Relaxed structures: LuScO2Br2

Sheets with different numbers of (001) layers were taken from layered LuScO2Br2, stacked as in the bulk. Each sheet stands free in vacuum, and its atoms and in-plane lattice relaxed.

A sheet of LuScO2Br2 (P4mm), 1 layer, unstable to distortion according to a learned potential, relaxed in PBE+D3(BJ) (VASP):
6
Lattice="3.6643 0 0 0 3.6643 0 0 0 18.4384" pbc="T T F"
Br 0 0 6.461
Lu 1.832 1.832 8.147
O 1.832 0 9.263
O 0 1.832 9.263
Sc 0 0 10.289
Br 1.832 1.832 11.951

A sheet of LuScO2Br2 (P4mm), 2 layers, relaxed in PBE+D3(BJ) (VASP):
12
Lattice="3.666 0 0 0 3.666 0 0 0 26.7111" pbc="T T F"
Br 0 0 6.443
Lu 1.833 1.833 8.128
O 1.833 0 9.243
O 0 1.833 9.243
Sc 0 0 10.269
Br 1.833 1.833 11.911
Br 0 0 14.775
Lu 1.833 1.833 16.439
O 1.833 0 17.555
O 0 1.833 17.555
Sc 0 0 18.58
Br 1.833 1.833 20.242
